Relaxed structures: B4N3P

In B4N3P, every P atom was replaced by As or Sb. Each began in the structure of B4N3P, and the atoms and the lattice relaxed within its symmetry.

B4N3Sb (Pmm2), unstable to distortion according to a learned potential, relaxed in PBE+D3(BJ) (VASP) (doubtful):
{"group": "Pmm2", "cell": {"a": 2.648, "b": 6.497, "c": 6.29}, "sites": [["B", "1a", 0, 0, 0.5776], ["B", "1b", 0, 0.5, 0.4106], ["B", "1c", 0.5, 0, 0.9097], ["B", "1d", 0.5, 0.5, 0.8973], ["N", "1b", 0, 0.5, 0.8963], ["N", "1c", 0.5, 0, 0.6808], ["N", "1d", 0.5, 0.5, 0.413], ["Sb", "1a", 0, 0, 0.2148]]}
